Relaxed structures: Cu2Sb

A uniaxial stress strained Cu2Sb along [110]. Positive strain is tensile. The atoms and the rest of the lattice relaxed, so that the only stress is the imposed one.

Cu2Sb (P4/nmm), relaxed in r2SCAN (our DFT code):
{"group": "P4/nmm", "origin": 2, "cell": {"a": 4.001, "c": 6.055}, "sites": [["Cu", "2a", 0.25, 0.75, 0], ["Cu", "2c", 0.25, 0.25, 0.7345], ["Sb", "2c", 0.25, 0.25, 0.2979]]}

Cu2Sb (P4/nmm), relaxed in AM05 (VASP):
{"group": "P4/nmm", "origin": 2, "cell": {"a": 3.951, "c": 6.052}, "sites": [["Cu", "2a", 0.25, 0.75, 0], ["Cu", "2c", 0.25, 0.25, 0.7354], ["Sb", "2c", 0.25, 0.25, 0.3026]]}

Cu2Sb (P4/nmm), relaxed in r2SCAN+SOC (our DFT code):
{"group": "P4/nmm", "origin": 2, "cell": {"a": 4.001, "c": 6.057}, "sites": [["Cu", "2a", 0.25, 0.75, 0], ["Cu", "2c", 0.25, 0.25, 0.7344], ["Sb", "2c", 0.25, 0.25, 0.2978]]}

Cu2Sb (P4/nmm), relaxed in vdW-DF2 (SIESTA):
{"group": "P4/nmm", "origin": 2, "cell": {"a": 4.217, "c": 6.411}, "sites": [["Cu", "2a", 0.25, 0.75, 0], ["Cu", "2c", 0.25, 0.25, 0.7494], ["Sb", "2c", 0.25, 0.25, 0.3006]]}

Cu2Sb (P4/nmm), -0.5% uniaxial strain along [110], relaxed in r2SCAN (our DFT code):
{"group": "Cmme", "cell": {"a": 5.629, "b": 5.671, "c": 6.063}, "sites": [["Cu", "4a", 0.25, 0, 0], ["Cu", "4g", 0, 0.25, 0.7343], ["Sb", "4g", 0, 0.25, 0.2981]]}

Cu2Sb (P4/nmm), -0.5% uniaxial strain along [110], relaxed in PBEsol (our DFT code):
{"group": "Cmme", "cell": {"a": 5.569, "b": 5.608, "c": 6.051}, "sites": [["Cu", "4a", 0.25, 0, 0], ["Cu", "4g", 0, 0.25, 0.7357], ["Sb", "4g", 0, 0.25, 0.3026]]}

Cu2Sb (P4/nmm), -0.5% uniaxial strain along [110], relaxed in AM05 (VASP):
{"group": "Cmme", "cell": {"a": 5.56, "b": 5.598, "c": 6.061}, "sites": [["Cu", "4a", 0.25, 0, 0], ["Cu", "4g", 0, 0.25, 0.7352], ["Sb", "4g", 0, 0.25, 0.3028]]}

Cu2Sb (P4/nmm), -0.5% uniaxial strain along [110], relaxed in vdW-DF2 (SIESTA):
{"group": "Cmme", "cell": {"a": 5.937, "b": 5.985, "c": 6.415}, "sites": [["Cu", "4a", 0.25, 0, 0], ["Cu", "4g", 0, 0.25, 0.7494], ["Sb", "4g", 0, 0.25, 0.3006]]}

Cu2Sb (P4/nmm), -1% uniaxial strain along [110], relaxed in r2SCAN (our DFT code):
{"group": "Cmme", "cell": {"a": 5.601, "b": 5.684, "c": 6.071}, "sites": [["Cu", "4a", 0.25, 0, 0], ["Cu", "4g", 0, 0.25, 0.7341], ["Sb", "4g", 0, 0.25, 0.2983]]}

Cu2Sb (P4/nmm), -1% uniaxial strain along [110], relaxed in PBEsol (our DFT code):
{"group": "Cmme", "cell": {"a": 5.541, "b": 5.62, "c": 6.06}, "sites": [["Cu", "4a", 0.25, 0, 0], ["Cu", "4g", 0, 0.25, 0.7355], ["Sb", "4g", 0, 0.25, 0.3029]]}

Cu2Sb (P4/nmm), -1% uniaxial strain along [110], relaxed in AM05 (VASP):
{"group": "Cmme", "cell": {"a": 5.532, "b": 5.608, "c": 6.07}, "sites": [["Cu", "4a", 0.25, 0, 0], ["Cu", "4g", 0, 0.25, 0.735], ["Sb", "4g", 0, 0.25, 0.3031]]}

Cu2Sb (P4/nmm), -1% uniaxial strain along [110], relaxed in vdW-DF2 (SIESTA):
{"group": "Cmme", "cell": {"a": 5.907, "b": 6.004, "c": 6.424}, "sites": [["Cu", "4a", 0.25, 0, 0], ["Cu", "4g", 0, 0.25, 0.75], ["Sb", "4g", 0, 0.25, 0.3007]]}

Cu2Sb (P4/nmm), -1.5% uniaxial strain along [110], relaxed in r2SCAN (our DFT code):
{"group": "Cmme", "cell": {"a": 5.573, "b": 5.696, "c": 6.078}, "sites": [["Cu", "4a", 0.25, 0, 0], ["Cu", "4g", 0, 0.25, 0.734], ["Sb", "4g", 0, 0.25, 0.2985]]}

Cu2Sb (P4/nmm), -1.5% uniaxial strain along [110], relaxed in PBEsol (our DFT code):
{"group": "Cmme", "cell": {"a": 5.513, "b": 5.63, "c": 6.069}, "sites": [["Cu", "4a", 0.25, 0, 0], ["Cu", "4g", 0, 0.25, 0.7354], ["Sb", "4g", 0, 0.25, 0.3031]]}

Cu2Sb (P4/nmm), -1.5% uniaxial strain along [110], relaxed in AM05 (VASP):
{"group": "Cmme", "cell": {"a": 5.504, "b": 5.617, "c": 6.079}, "sites": [["Cu", "4a", 0.25, 0, 0], ["Cu", "4g", 0, 0.25, 0.7348], ["Sb", "4g", 0, 0.25, 0.3033]]}

Cu2Sb (P4/nmm), -1.5% uniaxial strain along [110], relaxed in r2SCAN+SOC (our DFT code):
{"group": "Cmme", "cell": {"a": 5.573, "b": 5.696, "c": 6.079}, "sites": [["Cu", "4a", 0.25, 0, 0], ["Cu", "4g", 0, 0.25, 0.7338], ["Sb", "4g", 0, 0.25, 0.2983]]}

Cu2Sb (P4/nmm), -1.5% uniaxial strain along [110], relaxed in vdW-DF2 (SIESTA):
{"group": "Cmme", "cell": {"a": 5.877, "b": 6.021, "c": 6.428}, "sites": [["Cu", "4a", 0.25, 0, 0], ["Cu", "4g", 0, 0.25, 0.7495], ["Sb", "4g", 0, 0.25, 0.3008]]}

Cu2Sb (P4/nmm), -1.5% uniaxial strain along [110], other dimensions held, relaxed in r2SCAN (our DFT code):
{"group": "Cmme", "cell": {"a": 5.573, "b": 5.658, "c": 6.056}, "sites": [["Cu", "4a", 0.25, 0, 0], ["Cu", "4g", 0, 0.25, 0.7336], ["Sb", "4g", 0, 0.25, 0.299]]}

Cu2Sb (P4/nmm), -1.5% uniaxial strain along [110], other dimensions held, relaxed in PBEsol (our DFT code):
{"group": "Cmme", "cell": {"a": 5.513, "b": 5.597, "c": 6.043}, "sites": [["Cu", "4a", 0.25, 0, 0], ["Cu", "4g", 0, 0.25, 0.735], ["Sb", "4g", 0, 0.25, 0.3035]]}

Cu2Sb (P4/nmm), -1.5% uniaxial strain along [110], other dimensions held, relaxed in AM05 (VASP):
{"group": "Cmme", "cell": {"a": 5.504, "b": 5.588, "c": 6.052}, "sites": [["Cu", "4a", 0.25, 0, 0], ["Cu", "4g", 0, 0.25, 0.7345], ["Sb", "4g", 0, 0.25, 0.3037]]}

Cu2Sb (P4/nmm), -1.5% uniaxial strain along [110], other dimensions held, relaxed in vdW-DF2 (SIESTA):
{"group": "Cmme", "cell": {"a": 5.877, "b": 5.967, "c": 6.404}, "sites": [["Cu", "4a", 0.25, 0, 0], ["Cu", "4g", 0, 0.25, 0.7482], ["Sb", "4g", 0, 0.25, 0.3018]]}
